Trigonal HgMn4S2Te3 from first principles

HgMn4S2Te3 was built from HgZn4S2Te3 (R3m; itself made from ZnTe by substitution) by replacing Zn by Mn.

Method
r2SCAN: meta-GGA DFT (our DFT code), gave the structure
HSE06: hybrid DFT (our DFT code), at the r2SCAN geometry
PBEsol: plane-wave DFT (our DFT code), relaxed for itself

Computing times, on virtual CPUs of a shared AMD EPYC server
Method | k-points | One run
r2SCAN (our DFT code) | 8×8×8 | 2.6 min on 4 CPUs
r2SCAN (VASP) | 8×8×8 | not given
PBEsol (our DFT code) | 8×8×8 | 2.7 min on 2 CPUs
r2SCAN+rVV10 (our DFT code) | 8×8×8 | 2.7 min on 2 CPUs
MS0 (VASP) | 8×8×8 | not given
HSE06 (our DFT code) | 4×4×4 | 77 s on 8 CPUs
HISS (our DFT code) | 4×4×4 | 74 s on 8 CPUs
PBEsol+DMFT (w2dynamics) | 10×10×10 | not given
One run is the wall time to compute the 10-atom cell from scratch, at fixed geometry with those k-points, plus any analysis of its bands, orbitals and charges, which differs between methods. DMFT's k-points and times are for primitive cells, which can have fewer atoms, and one run covers its bands and all the iterations of its loop.

Spin-orbit coupling is left out of the properties listed below, though the crystal holds Hg and Te. The formation energy's elemental references include antiferromagnetic fcc Mn and the S8 molecule. The density of states is a broadened average over interpolated bands, and can be 20% or more from the value at the Fermi level itself. Bulk HgMn4S2Te3 was computed with parallel spins. At its relaxed geometry under PBEsol, the lower of two antiparallel starts ends about 245 meV per magnetic atom lower, so the moment, gap and stability given are not the ground state's.

Structure
The crystal is trigonal (R3m). Its primitive cell in extended XYZ format, in Å:
10
Lattice="2.1605 3.7421 0 -2.1605 3.7421 0 0 -2.4948 17.6761" pbc="T T T"
S 0 2.495 6.044
S 0 2.495 16.862
Mn 0 4.99 1.605
Mn 0 0 5.458
Mn 0 2.495 8.461
Mn 0 0 16.294
Te 0 0 2.693
Te 0 4.99 9.52
Te 0 0 13.549
Hg 0 4.99 12.313

Properties
Property | Method and value
Band gap (eV) | r2SCAN gives 0.30, HSE06 gives 0.78, PBEsol gives 0.00
Formation energy (eV/atom) | r2SCAN gives −0.620, PBEsol gives −0.058
Spin moment per atom (μB) | r2SCAN gives 2.00, HSE06 gives 2.00, PBEsol gives 1.92
Volume per atom (Å³) | r2SCAN gives 28.58, PBEsol gives 26.67
Density of states at E_F (states/eV per atom) | PBEsol gives 0.53

In r2SCAN the valence edge is mainly Te p. The hybrid HISS in our DFT code disagrees on the band gap, giving 1.06 eV. Dynamical mean-field theory (PBEsol+DMFT in w2dynamics; U = 6 eV and J = 0.76 eV on Mn d; a static U of 3 eV on S p and 2 eV on Te p) describes the paramagnet at 600 K. Such results depend on U and J, and a gap is typically 0.6 eV off. The paramagnet is an insulator, whose gap is set by a wide band with few states. It has a gap of about 1.2 eV and unscreened d moments of up to 4.8 μB.

Stability
At 0 K, the machine-learned potential MACE-MPA-0 finds no imaginary vibration in a supercell of 40 atoms.